Relaxed structures: LaRu2P2

Films of LaRu2P2 with (101) faces were cut to different thicknesses. Each has the bulk's composition, and bare surfaces. Indices refer to the conventional cell of the ordered crystal (I4/mmm). The in-plane lattice was held at the bulk's, and all atoms relaxed.

The (101) surface of LaRu2P2 (I4/mmm), 11.3 Å film, relaxed in PBEsol (Quantum ESPRESSO):
15
Lattice="4.0145 0 0 -2.0072 5.6601 0 0 0 23.2074" pbc="T T F"
P 2.007 1.114 6.504
Ru 0 1.966 7.095
La 2.007 4.357 7.619
Ru 2.007 1.158 8.863
P 0 2.213 9.311
P 0 4.944 10.218
Ru 0 0.332 10.672
La 2.007 2.805 11.604
Ru 0 5.278 12.535
P 0 0.666 12.989
P 0 3.397 13.897
Ru 2.007 4.452 14.344
La 2.007 1.252 15.588
Ru 0 3.644 16.113
P 2.007 4.496 16.703
